Relaxed structures: Ga3Al3P2As4

One point defect at a time was put into Ga3Al3P2As4: P vacancy (next to 1 Al and 3 Ga); Ga vacancy (site 1 of 3); Ga vacancy (site 2 of 3). The perfect cell has 36 atoms. Its lattice was held, and the atoms relaxed.

A neutral P vacancy (next to 1 Al and 3 Ga) in Ga3Al3P2As4 (P3m1), 36-atom cell, spin-polarized, relaxed in PBEsol (VASP):
{"group": "P31m", "cell": {"a": 6.859, "c": 19.389}, "sites": [["Al", "1a", 0, 0, 0.3636], ["Al", "1a", 0, 0, 0.8272], ["Al", "2b", "1/3", "2/3", 0.3368], ["Al", "2b", "1/3", "2/3", 0.8276], ["Al", "3c", 0, 0.6651, 0.6641], ["As", "1a", 0, 0, 0.9559], ["As", "2b", "1/3", "2/3", 0.9555], ["As", "3c", 0, 0.3287, 0.6188], ["As", "3c", 0, 0.3373, 0.1279], ["As", "3c", 0, 0.6805, 0.3003], ["Ga", "3c", 0, 0.3219, 0.4907], ["Ga", "3c", 0, 0.3342, 0.0005], ["Ga", "3c", 0, 0.6734, 0.1726], ["P", "2b", "1/3", "2/3", 0.4579], ["P", "3c", 0, 0.6657, 0.7878]]}

A neutral Ga vacancy (site 1 of 3) in Ga3Al3P2As4 (P3m1), 36-atom cell, relaxed in PBEsol (VASP):
{"group": "P31m", "cell": {"a": 6.859, "c": 19.389}, "sites": [["Al", "3c", 0, 0.3343, 0.671], ["Al", "3c", 0, 0.6662, 0.3356], ["Al", "3c", 0, 0.6704, 0.8344], ["As", "1a", 0, 0, 0.1063], ["As", "1a", 0, 0, 0.6264], ["As", "2b", "1/3", "2/3", 0.123], ["As", "2b", "1/3", "2/3", 0.6258], ["As", "3c", 0, 0.3315, 0.2912], ["As", "3c", 0, 0.7076, 0.9627], ["Ga", "1a", 0, 0, 0.4985], ["Ga", "2b", "1/3", "2/3", 0.4984], ["Ga", "2b", "1/3", "2/3", 0.9961], ["Ga", "3c", 0, 0.3218, 0.1629], ["P", "3c", 0, 0.3354, 0.7942], ["P", "3c", 0, 0.6663, 0.4591]]}

A neutral Ga vacancy (site 2 of 3) in Ga3Al3P2As4 (P3m1), 36-atom cell, relaxed in PBEsol (VASP):
{"group": "P31m", "cell": {"a": 6.859, "c": 19.389}, "sites": [["Al", "1a", 0, 0, 0.6682], ["Al", "2b", "1/3", "2/3", 0.6681], ["Al", "3c", 0, 0.3224, 0.3328], ["Al", "3c", 0, 0.3342, 0.831], ["As", "1a", 0, 0, 0.2781], ["As", "2b", "1/3", "2/3", 0.2932], ["As", "3c", 0, 0.3341, 0.959], ["As", "3c", 0, 0.6664, 0.6235], ["As", "3c", 0, 0.7076, 0.1316], ["Ga", "2b", "1/3", "2/3", 0.166], ["Ga", "3c", 0, 0.6666, 0.4955], ["Ga", "3c", 0, 0.6695, 0.005], ["P", "1a", 0, 0, 0.792], ["P", "2b", "1/3", "2/3", 0.7915], ["P", "3c", 0, 0.3315, 0.4568]]}
